Relaxed structures: Co6Pd

Films of Co6Pd with (100) faces were cut to different thicknesses. Each has the bulk's composition, and bare surfaces. Indices refer to the conventional cell of the ordered crystal (I4/mmm). On the cubic axes of the simpler crystal in which Co and Pd aren't told apart, (100) is of the type {110}. The in-plane lattice was held at the bulk's, and all atoms relaxed.

Co6Pd (I4/mmm), spin-polarized, relaxed in PBEsol:
{"group": "I4/mmm", "cell": {"a": 2.531, "c": 24.234}, "sites": [["Co", "4e", 0, 0, 0.0795], ["Co", "4e", 0, 0, 0.216], ["Co", "4e", 0, 0, 0.3533], ["Pd", "2b", 0, 0, 0.5]]}

The (100) surface of Co6Pd (I4/mmm), 3.8 Å film, spin-polarized, relaxed in r2SCAN:
21
Lattice="24.4804 0 0 0 2.5649 0 0 0 15.5341" pbc="T T F"
Pd 0 1.282 5.975
Co 2.998 1.282 6.657
Co 6.587 1.282 6.686
Co 10.174 1.282 6.682
Co 14.306 1.282 6.682
Co 17.893 1.282 6.686
Co 21.482 1.282 6.657
Co 1.296 0 7.767
Co 4.782 0 7.767
Co 8.395 0 7.767
Pd 12.24 0 7.767
Co 16.085 0 7.767
Co 19.699 0 7.767
Co 23.184 0 7.767
Co 6.587 1.282 8.848
Co 17.893 1.282 8.848
Co 2.998 1.282 8.877
Co 10.174 1.282 8.852
Co 14.306 1.282 8.852
Co 21.482 1.282 8.877
Pd 0 1.282 9.559

The (100) surface of Co6Pd (I4/mmm), 3.8 Å film, spin-polarized, relaxed in PBEsol:
21
Lattice="24.234 0 0 0 2.531 0 0 0 15.5341" pbc="T T F"
Pd 0 1.265 5.933
Co 2.898 1.265 6.637
Co 21.336 1.265 6.637
Co 6.449 1.265 6.691
Co 10.045 1.265 6.699
Co 14.189 1.265 6.699
Co 17.785 1.265 6.691
Co 1.23 0 7.767
Co 4.641 0 7.767
Co 8.254 0 7.767
Pd 12.117 0 7.767
Co 15.98 0 7.767
Co 19.593 0 7.767
Co 23.004 0 7.767
Co 6.449 1.265 8.843
Co 10.045 1.265 8.835
Co 14.189 1.265 8.835
Co 17.785 1.265 8.843
Co 2.898 1.265 8.897
Co 21.336 1.265 8.897
Pd 0 1.265 9.602

The (100) surface of Co6Pd (I4/mmm), 5.1 Å film, spin-polarized, relaxed in r2SCAN (doubtful: the cells may differ in a second way, such as a distortion that only some of them made, so their differences needn't come from the stated change):
28
Lattice="24.4804 0 0 0 2.5649 0 0 0 16.8012" pbc="T T F"
Co 10.002 1.282 5.875
Co 14.478 1.282 5.875
Pd 12.24 0 6.16
Co 6.744 1.282 6.667
Co 17.737 1.282 6.667
Pd 0 1.282 6.995
Co 8.639 0 7.291
Co 15.842 0 7.291
Co 2.862 1.282 7.354
Co 21.619 1.282 7.354
Co 5.068 0 7.865
Co 19.412 0 7.865
Co 10.87 1.282 8.057
Co 13.61 1.282 8.057
Co 1.37 0 8.744
Co 23.111 0 8.744
Co 7.172 1.282 8.936
Co 17.308 1.282 8.936
Co 9.378 0 9.447
Co 15.102 0 9.447
Co 3.601 1.282 9.51
Co 20.879 1.282 9.51
Pd 12.24 0 9.806
Co 5.497 0 10.134
Co 18.984 0 10.134
Pd 0 1.282 10.641
Co 2.238 0 10.926
Co 22.242 0 10.926

The (100) surface of Co6Pd (I4/mmm), 5.1 Å film, spin-polarized, relaxed in PBEsol (doubtful: the cells may differ in a second way, such as a distortion that only some of them made, so their differences needn't come from the stated change):
28
Lattice="24.234 0 0 0 2.531 0 0 0 16.8012" pbc="T T F"
Co 9.954 1.265 5.887
Co 14.28 1.265 5.887
Pd 12.117 0 6.369
Co 6.583 1.265 6.659
Co 17.65 1.265 6.659
Pd 0 1.265 7.163
Co 8.521 0 7.26
Co 15.713 0 7.26
Co 2.995 1.265 7.274
Co 21.239 1.265 7.274
Co 4.985 0 7.882
Co 19.249 0 7.882
Co 10.539 1.265 8.112
Co 13.695 1.265 8.112
Co 1.578 0 8.689
Co 22.656 0 8.689
Co 7.132 1.265 8.919
Co 17.102 1.265 8.919
Co 9.122 0 9.528
Co 15.112 0 9.528
Co 3.596 1.265 9.541
Co 20.638 1.265 9.541
Pd 12.117 0 9.639
Co 5.534 0 10.142
Co 18.7 0 10.142
Pd 0 1.265 10.432
Co 2.163 0 10.914
Co 22.071 0 10.914

The (100) surface of Co6Pd (I4/mmm), 6.3 Å film, spin-polarized, relaxed in r2SCAN:
35
Lattice="24.4804 0 0 0 2.5649 0 0 0 18.0682" pbc="T T F"
Pd 0 1.282 6.331
Co 3.563 1.282 6.669
Co 6.869 1.282 6.685
Co 10.211 1.282 6.685
Co 14.269 1.282 6.685
Co 17.611 1.282 6.685
Co 20.918 1.282 6.669
Co 1.825 0 7.618
Pd 12.24 0 7.591
Co 22.655 0 7.618
Co 5.201 0 7.8
Co 8.581 0 7.77
Co 15.899 0 7.77
Co 19.279 0 7.8
Pd 0 1.282 9.034
Co 3.382 1.282 9.034
Co 6.937 1.282 9.034
Co 10.354 1.282 9.034
Co 14.126 1.282 9.034
Co 17.543 1.282 9.034
Co 21.098 1.282 9.034
Co 5.201 0 10.269
Co 8.581 0 10.299
Co 15.899 0 10.299
Co 19.279 0 10.269
Co 1.825 0 10.451
Pd 12.24 0 10.477
Co 22.655 0 10.451
Co 3.563 1.282 11.4
Co 6.869 1.282 11.384
Co 10.211 1.282 11.383
Co 14.269 1.282 11.383
Co 17.611 1.282 11.384
Co 20.918 1.282 11.4
Pd 0 1.282 11.738

The (100) surface of Co6Pd (I4/mmm), 6.3 Å film, spin-polarized, relaxed in PBEsol:
35
Lattice="24.234 0 0 0 2.531 0 0 0 18.0682" pbc="T T F"
Pd 0 1.265 6.428
Co 3.522 1.265 6.656
Co 6.849 1.265 6.662
Co 10.109 1.265 6.685
Co 14.124 1.265 6.685
Co 17.385 1.265 6.662
Co 20.712 1.265 6.656
Pd 12.117 0 7.586
Co 1.864 0 7.74
Co 22.37 0 7.74
Co 5.178 0 7.751
Co 8.506 0 7.799
Co 15.728 0 7.799
Co 19.055 0 7.751
Pd 0 1.265 9.034
Co 3.471 1.265 9.034
Co 6.838 1.265 9.034
Co 10.276 1.265 9.034
Co 13.958 1.265 9.034
Co 17.396 1.265 9.034
Co 20.763 1.265 9.034
Co 1.864 0 10.328
Co 5.178 0 10.317
Co 8.506 0 10.269
Co 15.728 0 10.269
Co 19.055 0 10.317
Co 22.37 0 10.328
Pd 12.117 0 10.483
Co 3.522 1.265 11.412
Co 6.849 1.265 11.406
Co 10.109 1.265 11.383
Co 14.124 1.265 11.383
Co 17.385 1.265 11.406
Co 20.712 1.265 11.412
Pd 0 1.265 11.64
